Relaxed structures: TaWS2Se2

In TaWS2Se2, one Se atom in 8 (next to 3 W) was replaced by Br, Sb or I. All runs used one cell of 24 atoms, in which the atoms and the lattice relaxed.

TaWS2Se2 (P3m1), relaxed in rVV10 (Quantum ESPRESSO):
{"group": "P3m1", "cell": {"a": 3.354, "c": 12.699}, "sites": [["S", "1a", 0, 0, 0.6165], ["S", "1c", "2/3", "1/3", 0.3806], ["Se", "1a", 0, 0, 0.8773], ["Se", "1c", "2/3", "1/3", 0.1264], ["Ta", "1c", "2/3", "1/3", 0.7384], ["W", "1a", 0, 0, 0.2609]]}

Br substituting for Se (next to 3 W) in TaWS2Se2 (P3m1), 1 in 8, relaxed in r2SCAN+rVV10 (our DFT code):
{"group": "P3m1", "cell": {"a": 6.629, "c": 12.521}, "sites": [["Br", "1a", 0, 0, 0.1193], ["S", "1a", 0, 0, 0.376], ["S", "1c", "2/3", "1/3", 0.6143], ["S", "3d", 0.0033, 0.5017, 0.38], ["S", "3d", 0.1685, 0.3371, 0.6206], ["Se", "1c", "2/3", "1/3", 0.8831], ["Se", "3d", 0.1672, 0.3344, 0.8768], ["Se", "3d", 0.5005, 0.001, 0.1251], ["Ta", "1a", 0, 0, 0.74], ["Ta", "3d", 0.5061, 0.0123, 0.7411], ["W", "1c", "2/3", "1/3", 0.2598], ["W", "3d", 0.1691, 0.3382, 0.259]]}

Sb substituting for Se (next to 3 W) in TaWS2Se2 (P3m1), 1 in 8, relaxed in r2SCAN+rVV10 (our DFT code):
{"group": "P3m1", "cell": {"a": 6.664, "c": 12.753}, "sites": [["S", "1a", 0, 0, 0.3786], ["S", "1c", "2/3", "1/3", 0.6143], ["S", "3d", 0.1682, 0.3364, 0.6182], ["S", "3d", 0.5013, 0.0026, 0.3809], ["Sb", "1a", 0, 0, 0.1113], ["Se", "1c", "2/3", "1/3", 0.8752], ["Se", "3d", 0.0007, 0.5004, 0.1345], ["Se", "3d", 0.167, 0.3341, 0.8703], ["Ta", "1a", 0, 0, 0.7361], ["Ta", "3d", 0.5045, 0.0089, 0.7367], ["W", "1c", "2/3", "1/3", 0.2647], ["W", "3d", 0.1673, 0.3347, 0.266]]}

Sb substituting for Se (next to 3 W) in TaWS2Se2 (P3m1), 1 in 8, relaxed in rVV10 (Quantum ESPRESSO):
{"group": "P3m1", "cell": {"a": 6.737, "c": 12.776}, "sites": [["S", "1a", 0, 0, 0.3822], ["S", "1c", "2/3", "1/3", 0.6146], ["S", "3d", 0.1668, 0.3336, 0.6152], ["S", "3d", 0.5008, 0.0017, 0.3833], ["Sb", "1a", 0, 0, 0.1071], ["Se", "1c", "2/3", "1/3", 0.8745], ["Se", "3d", 0.0005, 0.5003, 0.1324], ["Se", "3d", 0.167, 0.334, 0.8734], ["Ta", "1a", 0, 0, 0.7364], ["Ta", "3d", 0.5008, 0.0015, 0.736], ["W", "1c", "2/3", "1/3", 0.2653], ["W", "3d", 0.1662, 0.3325, 0.2664]]}

I substituting for Se (next to 3 W) in TaWS2Se2 (P3m1), 1 in 8, relaxed in r2SCAN+rVV10 (our DFT code):
{"group": "P3m1", "cell": {"a": 6.65, "c": 12.608}, "sites": [["I", "1a", 0, 0, 0.1069], ["S", "1a", 0, 0, 0.3764], ["S", "1c", "2/3", "1/3", 0.6141], ["S", "3d", 0.0018, 0.5009, 0.3813], ["S", "3d", 0.1686, 0.3372, 0.621], ["Se", "1c", "2/3", "1/3", 0.8817], ["Se", "3d", 0.1676, 0.3353, 0.8744], ["Se", "3d", 0.5004, 0.0008, 0.1286], ["Ta", "1a", 0, 0, 0.7391], ["Ta", "3d", 0.5069, 0.0138, 0.7401], ["W", "1c", "2/3", "1/3", 0.2619], ["W", "3d", 0.1697, 0.3394, 0.2613]]}

I substituting for Se (next to 3 W) in TaWS2Se2 (P3m1), 1 in 8, relaxed in rVV10 (Quantum ESPRESSO):
{"group": "P3m1", "cell": {"a": 6.736, "c": 12.654}, "sites": [["I", "1a", 0, 0, 0.1055], ["S", "1a", 0, 0, 0.3789], ["S", "1c", "2/3", "1/3", 0.6125], ["S", "3d", 0.0018, 0.5009, 0.384], ["S", "3d", 0.1682, 0.3365, 0.6183], ["Se", "1c", "2/3", "1/3", 0.8818], ["Se", "3d", 0.1677, 0.3354, 0.8756], ["Se", "3d", 0.5004, 0.0008, 0.1274], ["Ta", "1a", 0, 0, 0.738], ["Ta", "3d", 0.5056, 0.0113, 0.7388], ["W", "1c", "2/3", "1/3", 0.2631], ["W", "3d", 0.1697, 0.3394, 0.2626]]}
